Relaxed structures from a DFT study of Cr on B's site in BN (P63/mmc)

They can include metastable forms and reference structures, such as a clean host or a free molecule. Learned potentials proposed many of the starting structures, and made any amorphous part.

A periodic cell (B99CrN100, atomic moments summing to 2.6 μB), relaxed in r2SCAN+rVV10:
200
Lattice="12.5026 0 0 6.2513 10.8276 0 0 0 13.0573" pbc="T T T"
N 8.72 0.719 1.532
N 16.231 9.363 1.524
B 14.99 10.102 1.538
N 3.773 0.718 1.571
N 6.247 0.721 1.582
B 5.006 1.446 1.587
B 7.487 1.446 1.571
B 9.97 1.436 1.594
N 5 2.89 1.617
N 7.495 2.891 1.608
N 9.994 2.892 1.647
B 3.747 3.61 1.633
B 6.247 3.612 1.619
B 8.748 3.611 1.62
N 3.75 5.055 1.613
N 6.248 5.054 1.633
N 8.746 5.056 1.613
N 11.24 5.08 1.562
N 13.758 5.077 1.568
B 4.998 5.775 1.614
B 7.497 5.776 1.618
B 9.994 5.784 1.58
B 12.499 5.786 1.568
B 15.004 5.782 1.581
N 4.998 7.216 1.599
N 7.499 7.217 1.608
N 10.001 7.221 1.58
N 12.5 7.226 1.578
N 14.998 7.219 1.573
B 6.248 7.94 1.611
B 8.754 7.933 1.577
B 11.25 7.942 1.578
B 13.749 7.942 1.572
B 16.245 7.931 1.562
N 6.248 9.38 1.633
N 8.768 9.364 1.557
N 11.255 9.382 1.583
N 13.744 9.382 1.57
B 7.523 10.088 1.639
B 10.008 10.102 1.569
B 12.499 10.106 1.577
B 17.477 10.086 1.585
N 11.152 0.667 1.667
B 2.523 1.434 1.666
N 2.501 2.891 1.682
B 11.246 3.64 1.657
B 13.753 3.638 1.676
N 1.347 0.663 1.791
N 12.497 3.007 1.824
Cr 12.454 1.405 2.722
B 6.251 0.721 4.9
B 8.746 0.72 4.944
N 5.002 1.443 4.917
N 7.502 1.443 4.914
B 5.003 2.887 4.918
B 7.5 2.887 4.917
N 3.752 3.61 4.941
N 6.252 3.609 4.907
N 8.751 3.61 4.94
B 3.751 5.055 4.918
B 6.251 5.053 4.904
B 8.752 5.055 4.918
N 5.001 5.776 4.905
N 7.502 5.775 4.907
N 10.002 5.776 4.918
N 12.503 5.776 4.929
N 15.003 5.776 4.916
B 5 7.218 4.914
B 7.503 7.218 4.916
B 10.003 7.219 4.902
B 12.502 7.221 4.895
B 15.002 7.22 4.899
N 6.251 7.94 4.936
N 8.752 7.941 4.916
N 11.252 7.941 4.892
N 13.752 7.941 4.889
N 16.253 7.941 4.911
B 8.757 9.38 4.948
B 11.254 9.383 4.896
B 13.751 9.383 4.893
B 16.248 9.38 4.942
N 10.003 10.106 4.927
N 12.502 10.106 4.891
N 15.003 10.106 4.922
B 3.757 0.72 4.95
N 2.505 1.445 5.017
N 10 1.445 5.009
N 12.505 1.446 5.011
B 2.507 2.892 4.995
B 9.996 2.893 4.992
N 11.251 3.612 5.017
N 13.756 3.613 5.019
B 11.252 5.06 4.951
B 13.754 5.06 4.951
B 6.253 9.377 4.989
N 7.503 10.104 5.012
N 17.503 10.104 5.006
B 1.273 0.711 5.051
B 11.232 0.711 5.053
B 12.504 2.913 5.052
N 1.25 0.722 8.2
N 3.751 0.722 8.187
N 6.251 0.722 8.172
N 8.752 0.722 8.183
N 11.252 0.722 8.197
B 2.502 1.444 8.201
B 5.001 1.444 8.182
B 7.501 1.444 8.18
B 10.001 1.444 8.198
B 12.503 1.444 8.211
N 2.501 2.888 8.197
N 5.001 2.888 8.179
N 7.502 2.888 8.178
N 10.002 2.888 8.195
N 12.503 2.887 8.201
B 3.751 3.61 8.187
B 6.251 3.609 8.178
B 8.751 3.61 8.187
B 11.252 3.61 8.2
B 13.754 3.61 8.201
N 3.751 5.053 8.177
N 6.251 5.053 8.172
N 8.752 5.053 8.178
N 11.252 5.053 8.186
N 13.753 5.053 8.186
B 5.001 5.774 8.176
B 7.501 5.775 8.177
B 10.002 5.775 8.182
B 12.503 5.775 8.183
B 15.003 5.775 8.18
N 5.001 7.218 8.175
N 7.502 7.218 8.177
N 10.002 7.218 8.173
N 12.503 7.218 8.169
N 15.003 7.218 8.17
B 6.251 7.939 8.184
B 8.752 7.94 8.181
B 11.252 7.94 8.172
B 13.753 7.94 8.171
B 16.253 7.94 8.178
N 6.251 9.384 8.193
N 8.752 9.384 8.185
N 11.252 9.384 8.169
N 13.753 9.384 8.167
N 16.253 9.384 8.181
B 7.502 10.105 8.199
B 10.002 10.105 8.184
B 12.502 10.106 8.171
B 15.003 10.105 8.18
B 17.503 10.105 8.197
B 3.75 0.722 11.435
B 6.251 0.722 11.418
B 8.752 0.722 11.424
B 11.254 0.722 11.449
N 2.5 1.443 11.447
N 5.001 1.443 11.425
N 7.501 1.443 11.418
N 10.002 1.443 11.436
N 12.502 1.443 11.443
B 2.499 2.886 11.448
B 5 2.887 11.431
B 7.502 2.887 11.427
B 10.003 2.886 11.441
N 3.75 3.608 11.435
N 6.251 3.608 11.427
N 8.752 3.608 11.431
N 11.252 3.608 11.444
N 13.753 3.608 11.447
B 3.751 5.052 11.429
B 6.251 5.052 11.428
B 8.752 5.052 11.429
B 11.252 5.051 11.433
B 13.753 5.051 11.433
N 5.001 5.774 11.424
N 7.501 5.774 11.426
N 10.002 5.774 11.423
N 12.502 5.774 11.422
N 15.003 5.774 11.421
B 5.001 7.218 11.424
B 7.501 7.218 11.428
B 10.002 7.217 11.42
B 12.502 7.217 11.414
B 15.003 7.217 11.414
N 6.251 7.939 11.427
N 8.751 7.939 11.422
N 11.252 7.939 11.411
N 13.753 7.939 11.406
N 16.253 7.939 11.413
B 6.251 9.384 11.438
B 8.751 9.384 11.432
B 11.252 9.383 11.415
B 13.753 9.383 11.409
B 16.254 9.384 11.422
N 7.501 10.105 11.442
N 10.002 10.105 11.423
N 12.502 10.105 11.409
N 15.003 10.105 11.411
N 17.504 10.105 11.434
B 1.248 0.722 11.455
B 12.502 2.885 11.455

A periodic cell (B99CrN100, charge +2, atomic moments summing to 1.1 μB), relaxed in r2SCAN+rVV10:
200
Lattice="12.5026 0 0 6.2513 10.8276 0 0 0 13.0573" pbc="T T T"
N 3.766 0.719 1.578
N 6.248 0.721 1.587
N 8.728 0.718 1.57
B 5.012 1.448 1.581
B 7.486 1.447 1.582
B 9.951 1.448 1.628
B 2.547 1.453 1.633
N 2.505 2.89 1.61
N 5.002 2.889 1.592
N 7.497 2.889 1.602
N 9.996 2.891 1.646
B 3.762 3.617 1.587
B 6.25 3.613 1.603
B 8.736 3.617 1.611
B 13.783 3.646 1.627
N 3.752 5.055 1.59
N 6.25 5.053 1.614
N 8.747 5.054 1.609
N 11.241 5.074 1.592
N 13.757 5.069 1.571
B 5.003 5.773 1.601
B 7.496 5.772 1.611
B 9.989 5.785 1.592
B 12.498 5.788 1.584
B 15.011 5.784 1.577
N 4.999 7.215 1.599
N 7.5 7.215 1.609
N 10 7.218 1.592
N 12.5 7.221 1.592
N 15 7.218 1.583
B 6.249 7.924 1.61
B 8.753 7.926 1.594
B 11.25 7.939 1.593
B 13.75 7.94 1.585
B 16.248 7.927 1.579
N 6.251 9.378 1.643
N 8.763 9.366 1.597
N 11.252 9.382 1.596
N 13.747 9.382 1.585
N 16.238 9.368 1.567
B 10.011 10.097 1.59
B 12.5 10.105 1.588
B 14.99 10.099 1.57
B 17.482 10.062 1.622
N 11.162 0.671 1.733
B 11.22 3.653 1.662
B 7.521 10.056 1.663
N 1.339 0.671 1.814
N 12.502 2.991 1.803
Cr 12.481 1.435 2.621
N 12.503 1.443 4.68
B 1.288 0.701 4.89
B 3.763 0.717 4.919
B 6.252 0.719 4.898
B 8.741 0.716 4.914
B 11.217 0.7 4.889
N 2.503 1.444 4.922
N 5.003 1.442 4.903
N 7.501 1.442 4.9
N 10.001 1.443 4.915
B 2.51 2.892 4.923
B 5.004 2.886 4.904
B 7.5 2.886 4.903
B 9.994 2.893 4.92
B 12.504 2.929 4.889
N 3.751 3.609 4.906
N 6.252 3.608 4.894
N 8.753 3.609 4.907
N 11.252 3.611 4.918
N 13.755 3.61 4.921
B 3.752 5.055 4.903
B 6.252 5.053 4.897
B 8.752 5.055 4.906
B 11.252 5.065 4.918
B 13.755 5.065 4.918
N 5.001 5.774 4.894
N 7.503 5.775 4.897
N 10.003 5.776 4.905
N 12.504 5.776 4.904
N 15.003 5.776 4.901
B 5 7.216 4.903
B 7.505 7.216 4.907
B 10.005 7.219 4.902
B 12.504 7.222 4.894
B 15.001 7.219 4.897
N 6.252 7.94 4.907
N 8.754 7.939 4.907
N 11.254 7.94 4.889
N 13.753 7.94 4.886
N 16.253 7.939 4.899
B 6.252 9.373 4.921
B 8.763 9.376 4.92
B 11.257 9.382 4.895
B 13.75 9.382 4.892
B 16.244 9.376 4.913
N 7.503 10.103 4.92
N 10.004 10.105 4.905
N 12.503 10.105 4.887
N 15.002 10.105 4.9
N 17.504 10.104 4.915
N 1.25 0.722 8.143
N 11.253 0.722 8.14
N 12.503 2.887 8.142
N 3.751 0.722 8.153
N 6.251 0.722 8.153
N 8.752 0.722 8.15
B 2.502 1.444 8.154
B 5.002 1.444 8.156
B 7.501 1.444 8.155
B 10.001 1.444 8.152
B 12.502 1.443 8.154
N 2.501 2.887 8.151
N 5.001 2.887 8.154
N 7.502 2.887 8.154
N 10.002 2.887 8.15
B 3.752 3.61 8.156
B 6.251 3.609 8.155
B 8.75 3.61 8.156
B 11.251 3.61 8.153
B 13.754 3.61 8.153
N 3.751 5.053 8.153
N 6.251 5.053 8.154
N 8.752 5.053 8.155
N 11.252 5.053 8.152
N 13.753 5.053 8.152
B 5.001 5.774 8.155
B 7.501 5.774 8.156
B 10.001 5.774 8.157
B 12.502 5.775 8.155
B 15.004 5.775 8.155
N 5.001 7.218 8.153
N 7.501 7.218 8.155
N 10.002 7.218 8.155
N 12.502 7.218 8.152
N 15.003 7.218 8.152
B 6.251 7.938 8.156
B 8.751 7.939 8.157
B 11.252 7.94 8.155
B 13.753 7.94 8.153
B 16.253 7.939 8.154
N 6.251 9.384 8.151
N 8.752 9.384 8.153
N 11.252 9.384 8.153
N 13.753 9.384 8.151
N 16.254 9.384 8.15
B 7.502 10.104 8.154
B 10.002 10.105 8.156
B 12.502 10.106 8.154
B 15.002 10.105 8.153
B 17.503 10.104 8.152
B 1.249 0.723 11.439
B 3.75 0.722 11.42
B 6.25 0.721 11.408
B 8.751 0.721 11.418
B 11.252 0.722 11.439
N 2.499 1.443 11.438
N 5 1.443 11.413
N 7.501 1.443 11.414
N 10.001 1.443 11.438
N 12.502 1.443 11.446
B 2.5 2.887 11.425
B 5 2.887 11.41
B 7.5 2.887 11.413
B 10.001 2.887 11.43
B 12.502 2.886 11.439
N 3.75 3.608 11.418
N 6.25 3.608 11.413
N 8.751 3.608 11.425
N 11.252 3.608 11.442
N 13.752 3.608 11.437
B 3.75 5.053 11.41
B 6.25 5.052 11.411
B 8.751 5.052 11.418
B 11.251 5.053 11.424
B 13.753 5.053 11.419
N 5 5.774 11.412
N 7.501 5.774 11.419
N 10.001 5.774 11.421
N 12.502 5.774 11.422
N 15.002 5.774 11.412
B 5.001 7.217 11.413
B 7.501 7.218 11.418
B 10.001 7.218 11.415
B 12.501 7.218 11.411
B 15.002 7.217 11.407
N 6.25 7.94 11.424
N 8.751 7.94 11.422
N 11.251 7.94 11.415
N 13.752 7.94 11.409
N 16.253 7.939 11.413
B 6.25 9.383 11.43
B 8.751 9.383 11.425
B 11.252 9.383 11.411
B 13.752 9.384 11.407
B 16.252 9.384 11.417
N 7.501 10.105 11.443
N 10.001 10.105 11.423
N 12.502 10.105 11.41
N 15.002 10.105 11.415
N 17.503 10.105 11.438

A periodic cell (B47CrN48, charge -1, atomic moments summing to 1.9 μB), relaxed in r2SCAN+rVV10:
96
Lattice="3.7508 -6.4965 6.5286 -7.5016 0 6.5286 -5.001 -8.662 0" pbc="T T T"
Cr -4.707 -7.382 0.565
B -3.74 -5.046 1.589
B -1.261 -0.744 1.574
N -2.483 -5.796 1.697
B -1.235 -5.073 1.673
N -3.73 -3.608 1.743
N -1.23 -3.626 1.667
B -2.485 -2.903 1.738
B 0.02 -2.896 1.664
N -2.5 -1.472 1.735
N 0.022 -1.455 1.677
B -3.704 -9.406 1.835
B -2.463 -7.254 1.85
N -3.662 -7.999 1.988
B -3.778 -12.296 4.835
N -2.531 -11.568 4.82
N 1.218 -5.076 4.81
N -5.026 -11.575 4.871
B -7.525 -10.131 4.922
B -5.024 -10.131 4.895
B -2.524 -10.129 4.883
N -8.772 -9.412 4.95
N -6.271 -9.411 4.907
N -3.772 -9.411 4.915
N -1.269 -9.412 4.907
B -8.773 -7.963 4.913
B -6.268 -7.967 4.891
B -3.771 -7.967 4.908
B -1.268 -7.969 4.923
N -7.516 -7.247 4.874
N -5.019 -7.247 4.917
N -2.517 -7.247 4.942
N -0.018 -7.246 4.898
B -7.517 -5.805 4.855
B -5.019 -5.807 4.895
B -2.521 -5.805 4.92
B -0.025 -5.802 4.871
N -6.267 -5.084 4.871
N -3.769 -5.085 4.913
N -1.273 -5.08 4.899
B -6.269 -3.642 4.871
B -3.77 -3.641 4.909
B -1.273 -3.636 4.894
N -5.018 -2.923 4.903
N -2.521 -2.915 4.919
B -5.027 -1.475 4.93
N -2.582 -14.536 7.778
N -1.206 -12.166 7.794
B -3.739 -13.753 7.973
N -3.724 -12.291 7.979
B -2.462 -11.552 7.977
N -6.226 -12.289 8.139
B -4.966 -11.574 8.091
N -4.977 -10.125 8.134
B -7.473 -11.571 8.171
N -7.471 -10.128 8.193
N -2.489 -10.108 8.168
B -6.224 -9.405 8.167
B -3.73 -9.395 8.165
B -1.236 -9.395 8.226
N -6.224 -7.959 8.17
N -3.736 -7.951 8.181
N -1.242 -7.952 8.233
B -7.471 -7.239 8.218
B -4.981 -7.233 8.164
B -2.486 -7.232 8.203
B 0.009 -7.233 8.225
N -7.479 -5.793 8.191
N -4.984 -5.79 8.159
N -2.489 -5.791 8.187
N 0.001 -5.791 8.171
B -6.234 -5.067 8.169
B -3.731 -5.071 8.17
B -1.237 -5.072 8.178
N -6.23 -3.625 8.183
N -3.725 -3.632 8.174
B -4.972 -2.912 8.212
N -9.962 -10.146 8.306
B -8.719 -9.407 8.281
N -8.703 -7.962 8.32
N -8.798 -13.727 11.407
B -8.784 -12.282 11.362
B -6.264 -12.305 11.38
N -7.52 -11.575 11.361
N -5.015 -11.577 11.364
B -7.52 -10.135 11.399
B -5.018 -10.137 11.37
N -6.269 -9.413 11.392
N -3.769 -9.419 11.373
B -6.268 -7.968 11.398
B -3.764 -7.973 11.393
N -5.021 -7.247 11.367
B -5.037 -5.8 11.356
N -6.257 -13.733 11.453
N -2.523 -7.267 11.465
B -7.522 -14.466 11.676

A periodic cell (B99CrN100, charge -1, atomic moments summing to 1.9 μB), relaxed in r2SCAN+rVV10:
200
Lattice="12.5026 0 0 6.2513 10.8276 0 0 0 13.0573" pbc="T T T"
Cr 12.814 1.282 0.555
N 11.185 0.642 1.226
N 12.561 3.023 1.218
B 10.028 1.429 1.417
N 10.041 2.891 1.421
B 11.302 3.632 1.412
B 8.797 3.608 1.546
N 8.769 0.726 1.618
B 7.533 1.45 1.635
N 7.536 2.895 1.604
B 6.286 3.616 1.637
B 13.779 3.646 1.554
N 6.284 5.06 1.629
N 8.785 5.057 1.603
N 11.28 5.075 1.614
B 7.536 5.78 1.636
B 10.035 5.783 1.632
B 17.507 10.102 1.556
N 6.286 0.729 1.679
B 5.042 1.451 1.716
N 2.529 2.893 1.689
N 5.035 2.896 1.683
B 3.776 3.612 1.679
N 3.783 5.061 1.67
N 13.79 5.086 1.702
B 5.032 5.782 1.653
B 12.532 5.789 1.665
B 15.035 5.789 1.708
N 5.032 7.224 1.667
N 7.534 7.223 1.681
N 10.036 7.223 1.678
N 12.531 7.233 1.689
N 15.031 7.228 1.72
B 8.789 7.939 1.714
B 11.283 7.949 1.691
B 13.781 7.949 1.703
B 16.279 7.943 1.707
B 6.284 7.954 1.675
N 6.284 9.395 1.685
N 11.287 9.39 1.713
N 13.777 9.39 1.691
N 16.265 9.373 1.702
B 12.532 10.114 1.692
B 15.026 10.111 1.668
N 3.809 0.727 1.808
N 8.8 9.369 1.806
B 7.555 10.107 1.849
B 10.039 10.11 1.781
B 2.548 1.436 1.852
N 1.351 0.689 1.99
B 1.242 0.72 4.902
B 3.743 0.72 4.939
B 6.245 0.72 4.916
B 8.747 0.72 4.88
B 11.249 0.72 4.878
N 2.495 1.442 4.939
N 4.995 1.441 4.935
N 7.495 1.441 4.895
N 9.996 1.44 4.867
N 12.495 1.441 4.904
B 2.493 2.883 4.915
B 4.994 2.885 4.918
B 7.496 2.884 4.886
B 9.997 2.883 4.859
B 12.496 2.881 4.877
N 3.744 3.606 4.922
N 6.245 3.606 4.905
N 8.745 3.606 4.872
N 11.246 3.605 4.865
N 13.746 3.606 4.897
B 3.744 5.049 4.912
B 6.245 5.05 4.902
B 8.746 5.049 4.883
B 11.246 5.048 4.877
B 13.746 5.048 4.896
N 4.995 5.771 4.912
N 7.495 5.771 4.901
N 9.995 5.771 4.89
N 12.496 5.771 4.898
N 14.997 5.771 4.914
B 4.995 7.216 4.91
B 7.495 7.215 4.913
B 9.995 7.215 4.911
B 12.496 7.214 4.909
B 14.997 7.215 4.911
N 6.245 7.937 4.917
N 8.745 7.936 4.929
N 11.245 7.937 4.921
N 13.746 7.937 4.917
N 16.247 7.937 4.913
B 6.245 9.382 4.91
B 8.744 9.382 4.934
B 11.245 9.381 4.93
B 13.747 9.381 4.911
B 16.249 9.382 4.896
N 7.495 10.101 4.935
N 9.995 10.102 4.946
N 12.496 10.103 4.924
N 14.997 10.103 4.9
N 17.497 10.103 4.896
N 8.748 0.72 8.136
N 11.249 0.72 8.139
B 7.498 1.442 8.146
B 9.999 1.442 8.133
B 12.5 1.442 8.149
N 7.498 2.886 8.142
N 9.998 2.886 8.125
N 12.499 2.886 8.14
B 8.748 3.608 8.136
B 11.249 3.608 8.133
N 8.748 5.052 8.142
N 11.249 5.052 8.136
N 13.749 5.052 8.147
B 9.999 5.774 8.145
B 12.499 5.773 8.146
N 16.249 9.382 8.146
B 14.999 10.104 8.147
B 17.5 10.104 8.149
N 1.246 0.721 8.165
N 3.747 0.72 8.173
N 6.248 0.72 8.159
B 2.496 1.442 8.173
B 4.996 1.442 8.167
N 2.497 2.886 8.159
N 4.997 2.886 8.161
B 3.746 3.607 8.161
B 6.247 3.608 8.153
B 13.749 3.607 8.15
N 3.747 5.052 8.156
N 6.248 5.052 8.154
B 4.997 5.774 8.157
B 7.498 5.774 8.153
B 14.999 5.773 8.154
N 4.997 7.217 8.156
N 7.498 7.217 8.159
N 9.999 7.217 8.158
N 12.499 7.217 8.155
N 14.999 7.217 8.154
B 6.248 7.94 8.16
B 8.748 7.94 8.165
B 11.248 7.939 8.162
B 13.749 7.939 8.156
B 16.249 7.939 8.153
N 6.247 9.383 8.158
N 8.748 9.383 8.173
N 11.249 9.382 8.169
N 13.749 9.382 8.155
B 7.498 10.106 8.172
B 9.998 10.105 8.175
B 12.498 10.104 8.163
B 11.227 0.721 11.329
N 9.981 1.444 11.292
B 9.989 2.888 11.316
B 12.485 2.9 11.327
N 11.235 3.616 11.291
N 13.747 3.608 11.335
N 17.494 10.101 11.341
B 6.243 0.719 11.429
B 8.74 0.718 11.363
N 4.998 1.442 11.427
N 7.492 1.44 11.395
N 2.507 1.453 11.449
N 12.467 1.458 11.39
B 2.501 2.88 11.382
B 4.996 2.884 11.415
B 7.494 2.884 11.394
N 3.749 3.61 11.389
N 6.246 3.606 11.414
N 8.741 3.608 11.361
B 3.746 5.049 11.407
B 6.246 5.049 11.417
B 13.747 5.047 11.381
B 8.744 5.05 11.393
B 11.243 5.054 11.361
N 4.996 5.77 11.415
N 7.495 5.769 11.414
N 9.993 5.773 11.393
N 12.496 5.772 11.391
N 14.998 5.771 11.41
B 4.996 7.214 11.408
B 7.495 7.213 11.417
B 9.994 7.216 11.429
B 12.495 7.215 11.433
B 14.997 7.214 11.427
N 6.244 7.93 11.393
N 8.745 7.933 11.429
N 11.245 7.937 11.447
N 13.746 7.936 11.438
N 16.247 7.935 11.411
B 6.251 9.377 11.387
B 13.745 9.381 11.433
B 16.248 9.381 11.383
N 12.495 10.102 11.447
N 14.995 10.101 11.392
B 3.74 0.727 11.455
B 8.736 9.38 11.458
B 11.24 9.384 11.465
N 7.49 10.085 11.452
N 9.993 10.104 11.48
B 1.239 0.721 11.665

A periodic cell (B47CrN48, charge +2, net moment 1 μB), relaxed in HSE06:
96
Lattice="3.7508 -6.4965 6.5286 -7.5016 0 6.5286 -5.001 -8.662 0" pbc="T T T"
B -2.439 -7.203 1.631
N -2.492 -5.771 1.599
B -3.708 -5.015 1.627
B -1.232 -5.047 1.581
N -3.75 -3.6 1.577
N -1.248 -3.608 1.584
B -2.494 -2.89 1.569
B 0.007 -2.903 1.61
N -2.514 -1.455 1.57
B -1.27 -0.77 1.623
B -3.723 -9.448 1.696
N -6.339 -7.987 1.705
N 0.003 -1.446 1.654
N -3.663 -7.989 1.833
N -5.003 -5.677 1.84
Cr -5.027 -7.236 2.565
N -5.002 -7.219 4.606
B -6.29 -7.961 4.849
B -3.711 -7.962 4.844
B -5.001 -5.729 4.842
B -3.748 -12.274 4.912
N -2.498 -11.55 4.925
N -5.001 -11.549 4.908
B -7.511 -10.11 4.909
B -5 -10.115 4.903
B -2.489 -10.114 4.915
N -8.753 -9.383 4.907
N -6.251 -9.384 4.891
N -3.749 -9.385 4.896
N -1.247 -9.385 4.905
B -8.764 -7.943 4.91
B -1.237 -7.944 4.903
N -7.503 -7.218 4.89
N -2.498 -7.218 4.887
N 0.002 -7.218 4.896
B -7.51 -5.768 4.896
B -2.491 -5.769 4.895
B 0.003 -5.775 4.899
N -6.251 -5.05 4.888
N -3.75 -5.051 4.888
N -1.25 -5.051 4.897
N 1.25 -5.052 4.91
B -6.254 -3.596 4.906
B -3.752 -3.598 4.908
B -1.252 -3.608 4.905
N -5.001 -2.885 4.902
N -2.502 -2.885 4.907
B -5.007 -1.44 4.904
N -6.258 -12.27 8.143
B -7.506 -11.551 8.146
B -5.023 -11.537 8.148
N -7.5 -10.107 8.142
N -5.008 -10.101 8.139
N -2.516 -10.082 8.144
B -8.737 -9.394 8.144
B -6.255 -9.379 8.135
B -3.77 -9.365 8.131
B -1.258 -9.369 8.123
N -8.734 -7.942 8.123
N -6.247 -7.938 8.117
N -3.758 -7.932 8.116
N -1.259 -7.939 8.115
B -7.483 -7.213 8.12
B -5.003 -7.211 8.134
B -2.51 -7.212 8.125
B -0.014 -7.221 8.104
N -7.498 -5.774 8.119
N -5.005 -5.773 8.13
N -2.509 -5.775 8.133
N -0.025 -5.777 8.111
B -6.248 -5.054 8.135
B -3.755 -5.056 8.141
B -1.272 -5.048 8.129
N -6.249 -3.612 8.144
N -3.748 -3.617 8.145
B -4.991 -2.908 8.147
B -3.81 -13.704 8.151
N -3.759 -12.264 8.18
B -2.55 -11.495 8.217
N -9.985 -10.127 8.159
B -7.506 -14.436 11.436
N -8.752 -13.715 11.442
N -6.252 -13.715 11.447
B -8.749 -12.275 11.44
B -6.252 -12.271 11.436
N -7.5 -11.55 11.444
N -5 -11.549 11.429
B -7.496 -10.108 11.429
B -5.001 -10.102 11.426
N -6.249 -9.384 11.423
N -3.75 -9.382 11.432
B -6.247 -7.94 11.423
B -3.752 -7.937 11.43
N -5 -7.217 11.431
N -2.501 -7.217 11.438
B -5 -5.774 11.434

A periodic cell (B47CrN48, charge +1, net moment 2 μB), relaxed in HSE06:
96
Lattice="3.7508 -6.4965 6.5286 -7.5016 0 6.5286 -5.001 -8.662 0" pbc="T T T"
N -2.498 -5.774 1.65
B -1.244 -5.051 1.608
B -3.732 -5.017 1.646
N -3.75 -3.59 1.557
N -1.25 -3.61 1.59
B -2.499 -2.888 1.556
B 0.002 -2.895 1.609
N -2.517 -1.455 1.555
N 0 -1.447 1.649
B -1.272 -0.758 1.643
B -3.725 -9.426 1.661
B -2.452 -7.22 1.661
N -6.354 -7.994 1.784
N -3.65 -7.999 1.801
N -5.006 -5.659 1.79
Cr -5.006 -7.218 2.627
N -5.001 -7.218 4.691
B -3.748 -12.274 4.902
N -2.499 -11.551 4.907
N -5.001 -11.549 4.906
B -7.511 -10.11 4.91
B -5.001 -10.114 4.916
B -2.49 -10.114 4.911
N -8.753 -9.383 4.897
N -6.253 -9.385 4.916
N -3.748 -9.386 4.916
N -1.247 -9.385 4.893
B -6.286 -7.959 4.887
B -3.716 -7.96 4.884
B -8.764 -7.943 4.911
B -1.238 -7.945 4.9
N -7.504 -7.218 4.916
N -2.497 -7.219 4.91
N 0.002 -7.218 4.885
B -7.51 -5.77 4.913
B -2.493 -5.771 4.909
B 0.003 -5.775 4.892
B -5.002 -5.735 4.884
N -3.75 -5.05 4.912
N -1.251 -5.052 4.898
N 1.251 -5.052 4.895
N -6.252 -5.05 4.912
B -6.254 -3.597 4.903
B -3.752 -3.598 4.907
B -1.251 -3.609 4.902
N -5.002 -2.885 4.893
N -2.501 -2.886 4.902
B -5.006 -1.44 4.89
N -6.257 -12.27 8.135
B -7.503 -11.551 8.132
B -5.013 -11.543 8.146
N -9.984 -10.128 8.118
N -7.497 -10.109 8.127
N -5.005 -10.102 8.127
N -2.516 -10.079 8.102
B -8.739 -9.392 8.122
B -6.252 -9.383 8.124
B -3.765 -9.368 8.108
B -1.256 -9.371 8.091
N -8.724 -7.946 8.116
N -6.245 -7.94 8.108
N -3.758 -7.93 8.099
N -1.26 -7.935 8.091
B -7.486 -7.216 8.117
B -5.003 -7.212 8.122
B -2.508 -7.213 8.104
B -0.014 -7.219 8.091
N -7.5 -5.774 8.13
N -5.006 -5.773 8.119
N -2.512 -5.774 8.114
N -0.031 -5.776 8.104
B -6.253 -5.052 8.131
B -3.756 -5.054 8.125
B -1.271 -5.049 8.116
N -6.251 -3.612 8.134
N -3.748 -3.616 8.127
B -4.994 -2.904 8.124
B -3.802 -13.712 8.182
N -3.76 -12.266 8.186
B -2.529 -11.507 8.183
B -7.506 -14.436 11.421
N -8.752 -13.715 11.42
N -6.253 -13.715 11.432
B -8.75 -12.275 11.425
B -6.253 -12.272 11.427
N -7.5 -11.551 11.422
N -5 -11.549 11.429
B -7.497 -10.109 11.414
B -5.001 -10.104 11.416
N -6.249 -9.384 11.405
N -3.751 -9.382 11.417
B -6.248 -7.941 11.408
B -3.752 -7.937 11.412
N -5 -7.217 11.41
N -2.501 -7.217 11.416
B -4.999 -5.774 11.417
